Relaxed structures: HfWMo2N4

Hydrostatic pressure was applied to HfWMo2N4. The atoms and the lattice relaxed at each pressure.

HfWMo2N4 (P3m1), unstable to distortion according to a learned potential, relaxed in PBEsol (VASP):
{"group": "P3m1", "cell": {"a": 2.872, "c": 11.471}, "sites": [["Hf", "1a", 0, 0, 0.0012], ["Mo", "1a", 0, 0, 0.2543], ["Mo", "1a", 0, 0, 0.4983], ["N", "1b", "1/3", "2/3", 0.3777], ["N", "1b", "1/3", "2/3", 0.8676], ["N", "1c", "2/3", "1/3", 0.1329], ["N", "1c", "2/3", "1/3", 0.6227], ["W", "1a", 0, 0, 0.7452]]}

HfWMo2N4 (P3m1), at 2.5 GPa, relaxed in r2SCAN (VASP):
{"group": "P3m1", "cell": {"a": 2.885, "c": 11.499}, "sites": [["Hf", "1a", 0, 0, 0.0012], ["Mo", "1a", 0, 0, 0.2539], ["Mo", "1a", 0, 0, 0.4983], ["N", "1b", "1/3", "2/3", 0.3776], ["N", "1b", "1/3", "2/3", 0.8689], ["N", "1c", "2/3", "1/3", 0.1311], ["N", "1c", "2/3", "1/3", 0.6234], ["W", "1a", 0, 0, 0.7455]]}

HfWMo2N4 (P3m1), at 2.5 GPa, relaxed in PBEsol (VASP):
{"group": "P3m1", "cell": {"a": 2.864, "c": 11.451}, "sites": [["Hf", "1a", 0, 0, 0.0013], ["Mo", "1a", 0, 0, 0.2543], ["Mo", "1a", 0, 0, 0.4984], ["N", "1b", "1/3", "2/3", 0.3776], ["N", "1b", "1/3", "2/3", 0.8676], ["N", "1c", "2/3", "1/3", 0.1329], ["N", "1c", "2/3", "1/3", 0.6226], ["W", "1a", 0, 0, 0.7453]]}

HfWMo2N4 (P3m1), at 5 GPa, relaxed in r2SCAN (VASP):
{"group": "P3m1", "cell": {"a": 2.877, "c": 11.481}, "sites": [["Hf", "1a", 0, 0, 0.0012], ["Mo", "1a", 0, 0, 0.2539], ["Mo", "1a", 0, 0, 0.4984], ["N", "1b", "1/3", "2/3", 0.3775], ["N", "1b", "1/3", "2/3", 0.8689], ["N", "1c", "2/3", "1/3", 0.1311], ["N", "1c", "2/3", "1/3", 0.6233], ["W", "1a", 0, 0, 0.7456]]}

HfWMo2N4 (P3m1), at 5 GPa, relaxed in PBEsol (VASP):
{"group": "P3m1", "cell": {"a": 2.857, "c": 11.432}, "sites": [["Hf", "1a", 0, 0, 0.0013], ["Mo", "1a", 0, 0, 0.2543], ["Mo", "1a", 0, 0, 0.4984], ["N", "1b", "1/3", "2/3", 0.3776], ["N", "1b", "1/3", "2/3", 0.8677], ["N", "1c", "2/3", "1/3", 0.1329], ["N", "1c", "2/3", "1/3", 0.6226], ["W", "1a", 0, 0, 0.7453]]}

HfWMo2N4 (P3m1), at 7.5 GPa, relaxed in r2SCAN (VASP):
{"group": "P3m1", "cell": {"a": 2.869, "c": 11.463}, "sites": [["Hf", "1a", 0, 0, 0.0012], ["Mo", "1a", 0, 0, 0.2539], ["Mo", "1a", 0, 0, 0.4984], ["N", "1b", "1/3", "2/3", 0.3775], ["N", "1b", "1/3", "2/3", 0.869], ["N", "1c", "2/3", "1/3", 0.1312], ["N", "1c", "2/3", "1/3", 0.6232], ["W", "1a", 0, 0, 0.7456]]}

HfWMo2N4 (P3m1), at 7.5 GPa, relaxed in PBEsol (VASP):
{"group": "P3m1", "cell": {"a": 2.85, "c": 11.414}, "sites": [["Hf", "1a", 0, 0, 0.0013], ["Mo", "1a", 0, 0, 0.2542], ["Mo", "1a", 0, 0, 0.4984], ["N", "1b", "1/3", "2/3", 0.3775], ["N", "1b", "1/3", "2/3", 0.8678], ["N", "1c", "2/3", "1/3", 0.1329], ["N", "1c", "2/3", "1/3", 0.6226], ["W", "1a", 0, 0, 0.7454]]}

HfWMo2N4 (P3m1), at 10 GPa, relaxed in r2SCAN (VASP):
{"group": "P3m1", "cell": {"a": 2.862, "c": 11.445}, "sites": [["Hf", "1a", 0, 0, 0.0012], ["Mo", "1a", 0, 0, 0.2539], ["Mo", "1a", 0, 0, 0.4984], ["N", "1b", "1/3", "2/3", 0.3774], ["N", "1b", "1/3", "2/3", 0.869], ["N", "1c", "2/3", "1/3", 0.1312], ["N", "1c", "2/3", "1/3", 0.6232], ["W", "1a", 0, 0, 0.7457]]}

HfWMo2N4 (P3m1), at 10 GPa, relaxed in PBEsol (VASP):
{"group": "P3m1", "cell": {"a": 2.843, "c": 11.397}, "sites": [["Hf", "1a", 0, 0, 0.0013], ["Mo", "1a", 0, 0, 0.2542], ["Mo", "1a", 0, 0, 0.4984], ["N", "1b", "1/3", "2/3", 0.3775], ["N", "1b", "1/3", "2/3", 0.8679], ["N", "1c", "2/3", "1/3", 0.1328], ["N", "1c", "2/3", "1/3", 0.6225], ["W", "1a", 0, 0, 0.7454]]}
